Relaxed structures: Ir3S8

In Ir3S8, a fraction x of the Ir atoms was replaced by Rh. Every composition used one cell of 11 atoms with 3 of these sites, and the atoms and the lattice relaxed.

Ir3S8 (R-3), relaxed in r2SCAN (VASP):
{"group": "R-3", "cell": {"a": 7.993, "c": 9.98}, "sites": [["Ir", "9d", 0, 0.5, 0.5], ["S", "6c", 0, 0, 0.1278], ["S", "18f", 0.0216, 0.264, 0.368]]}

Ir3S8 (R-3), relaxed in PBEsol (VASP):
{"group": "R-3", "cell": {"a": 7.932, "c": 9.82}, "sites": [["Ir", "9d", 0, 0.5, 0.5], ["S", "6c", 0, 0, 0.126], ["S", "18f", 0.0199, 0.2607, 0.3703]]}

Ir2RhS8 (P-1), relaxed in PBEsol (VASP):
{"group": "P-1", "cell": {"a": 5.62, "b": 5.621, "c": 5.627, "alpha": 89.5, "beta": 89.89, "gamma": 89.76}, "sites": [["Ir", "1b", 0, 0, 0.5], ["Ir", "1c", 0, 0.5, 0], ["Rh", "1d", 0.5, 0, 0], ["S", "2i", 0.11, 0.3911, 0.6113], ["S", "2i", 0.1221, 0.1224, 0.1233], ["S", "2i", 0.3905, 0.89, 0.6071], ["S", "2i", 0.3919, 0.6101, 0.1086]]}

IrRh2S8 (P-1), relaxed in PBEsol (VASP):
{"group": "P-1", "cell": {"a": 5.615, "b": 5.616, "c": 5.619, "alpha": 90.46, "beta": 90.2, "gamma": 90.1}, "sites": [["Ir", "1d", 0.5, 0, 0], ["Rh", "1b", 0, 0, 0.5], ["Rh", "1c", 0, 0.5, 0], ["S", "2i", 0.1089, 0.609, 0.3956], ["S", "2i", 0.1165, 0.1155, 0.1164], ["S", "2i", 0.3901, 0.6058, 0.8905], ["S", "2i", 0.3951, 0.1105, 0.61]]}

Rh3S8 (R-3), relaxed in PBEsol (VASP):
{"group": "R-3", "cell": {"a": 7.979, "c": 9.625}, "sites": [["Rh", "9d", 0, 0.5, 0.5], ["S", "6c", 0, 0, 0.1135], ["S", "18f", 0.0248, 0.2624, 0.3714]]}
